Orthorhombic AlGaAsN from first principles

This crystal was derived from InGaP2 (P-4m2; itself made from GaP by substitution) by replacing 50% of the P by As in an ordered pattern, then replacing P by N, then replacing In by Al.

VASP relaxed the cell in PBEsol, with PBE PAW potentials (N, Al, Ga_d, As), a 520 eV cutoff, Gaussian smearing of 0.1 eV. That geometry also served for TPSS (VASP). A copy was also relaxed with the machine-learned potential PET-OMat-S.

Computing times, on virtual CPUs of a shared server
Method | k-points | One run
PBEsol (VASP) | 7×7×7 | 2.9 min on 1 CPU
TPSS (VASP) | 7×7×7 | 4.8 min on 2 CPUs
PET-OMat-S | n/a | under 1 s on 1 CPU
One run is the wall time to compute the 8-atom cell from scratch, at fixed geometry with those k-points, plus any analysis of its bands, orbitals and charges, which differs between methods.

In PBEsol, the valence edge lies off the points of symmetry and was only roughly located, which at times puts the hole mass 10% or more off.

Orthorhombic, I212121 (No. 24), with a = 5.073 Å, b = 5.097 Å, c = 9.777 Å
As 4c (0, 1/4, 0.878)
N 4c (0, 1/4, 0.380)
Ga 4a (0.178, 0, 1/4)
Al 4b (1/4, 0.583, 0)

Al has 2 As at 2.43 and 2 N at 1.93 Å; Ga has 2 As at 2.42 and 2 N at 2.01 Å.

Property | Method and value
Band gap (eV) | PBEsol gives 1.05, TPSS gives 1.18
Formation energy (eV/atom) | PBEsol gives −0.533, PET-OMat-S gives −0.496
Volume per atom (Å³) | PBEsol gives 15.80, PET-OMat-S gives 16.30
Bulk modulus (GPa) | PET-OMat-S gives 101
Harmonic-mean electron mass (m_e) | PBEsol gives 0.139
Harmonic-mean hole mass (m_e) | PBEsol gives 1.67

In PBEsol the gap is indirect; the valence edge is mainly As p.

At 0 K, PET-OMat-S finds no imaginary vibration in a supercell of 64 atoms.